Computed properties of Ge11Sn (Cm)

Ge11Sn was modelled from Ge11Si (Cm; itself made from Ge by substitution) by replacing Si by Sn.

How was it computed?
GPAW relaxed the cell in PBE, with GPAW's PBE PAW data sets, plane waves to 550 eV, Gaussian smearing of 0.1 eV. A copy was also relaxed with the machine-learned potential PET-OMAD-S.

Computing times, on virtual CPUs of a shared server
Method | k-points | One run
PBE (GPAW) | 7×5×7 | 4.7 min on 8 CPUs
MS2 (VASP) | 7×5×7 | not given
PET-OMAD-S | n/a | under 1 s on 1 CPU
One run is the wall time to compute the 12-atom cell from scratch, at fixed geometry with those k-points, plus any analysis of its bands, orbitals and charges, which differs between methods.

The density of states is a broadened average over interpolated bands, and can be 20% or more from the value at the Fermi level itself. The orbitals' densities at the program's own Fermi level add up to more than the PBE density of states. Two such values in three are over 10% too low, and some by half.

What does the calculation predict?
Formation energy (eV/atom): PBE gives 0.020, PET-OMAD-S gives 0.021
Volume per atom (Å³): PBE gives 24.95, PET-OMAD-S gives 23.76
Bulk modulus (GPa): PET-OMAD-S gives 60
Density of states within 0.4 eV of E_F (states/eV per atom): PBE gives 0.07

It has no band gap in PBE, and the states at the Fermi level are mainly Ge p and Ge s.

What has been measured?
The measured band gap is 0.59 eV at 20 K (Abernathy et al., 2021; on samples of about this composition whose sites are disordered), while PBE gives 0.00 eV.

What is known of its stability?
At 0 K, PET-OMAD-S finds no imaginary vibration in a supercell of 24 atoms.

Where are the atoms?
The crystal is monoclinic (Cm). Its primitive cell in extended XYZ format, in Å:
12
Lattice="0 4.136 0 -2.3878 0 6.7539 10.7229 -2.068 -0.0078" pbc="T T T"
Sn 8.331 2.068 4.212
Ge 0.016 0 0.099
Ge 9.538 0 0.84
Ge -1.088 2.068 3.313
Ge 7.145 0 0.002
Ge 5.932 2.068 0.812
Ge 5.838 2.068 3.324
Ge 4.733 0 4.226
Ge 1.168 2.068 6.733
Ge 2.405 0 0.873
Ge 2.391 0 3.393
Ge 1.224 2.068 4.211